Monoclinic Cs2YBiS4 from first principles

This crystal was built from K2YBiS4 (P2/m) by replacing K by Cs.

How was it computed?
Structure relaxed by r2SCAN in the program VASP. Relaxed separately: the hybrid HSE06 (VASP) and PBEsol (VASP).

Computing times, on virtual CPUs of a shared Intel Xeon server
Method | k-points | One run
r2SCAN (VASP) | 4×6×3 | 4.4 min on 1 CPU
PBEsol (VASP) | 4×6×3 | 2.5 min on 1 CPU
mBJ (VASP) | 4×6×3 | 5.1 min on 1 CPU
PBE0 (VASP) | 2×3×2 | 2.7 min on 6 CPUs
HSE06 (VASP) | 2×4×2 | 3.5 min on 16 CPUs
One run is the wall time to compute the 8-atom cell from scratch, at fixed geometry with those k-points, plus any analysis of its bands, orbitals and charges, which differs between methods. Semilocal runs correct the energies, forces and stresses of HSE06 (VASP) for a coarse k-mesh, and a single run's time leaves them out.

Spin-orbit coupling is left out of the properties listed below, though the crystal holds Bi. The formation energy's elemental references include the S8 molecule. The HSE06 k-mesh is coarse, which can put its gap about 0.05 eV off.

Where are the atoms?
data_Cs2YBiS4
_symmetry_space_group_name_H-M 'P2/m'
_symmetry_Int_Tables_number 10
_cell_length_a 7.201
_cell_length_b 4.133
_cell_length_c 8.4
_cell_angle_alpha 90
_cell_angle_beta 106.37
_cell_angle_gamma 90
loop_
_atom_site_label
_atom_site_fract_x
_atom_site_fract_y
_atom_site_fract_z
S1 0.2207 0 0.6831
S2 0.2632 0.5 0.3131
Cs1 0 0 0
Cs2 0.5 0.5 0
Y1 0 0.5 0.5
Bi1 0.5 0 0.5

What is known of its stability?
At 0 K, PBEsol finds no imaginary vibration at the zone centre.

What does the calculation predict?
Property | r2SCAN | HSE06 | PBEsol
Band gap (eV) | 2.29 | 2.63 | 1.93
Formation energy (eV/atom) | −1.532 | −1.409 | −1.357
Volume per atom (Å³) | 29.98 | 29.76 | 28.86
Mean static permittivity | n/a | n/a | 19.9
Bulk modulus (GPa) | 43 | n/a | 44
Harmonic-mean electron mass (m_e) | 0.405 | n/a | 0.371

In r2SCAN the gap is indirect; the valence edge is mainly S p; the conduction edge is mainly Bi p. PBE0 typically makes a semiconductor's gap 0.5 eV too wide. The hybrid PBE0 in the program VASP disagrees on the band gap, giving 3.32 eV.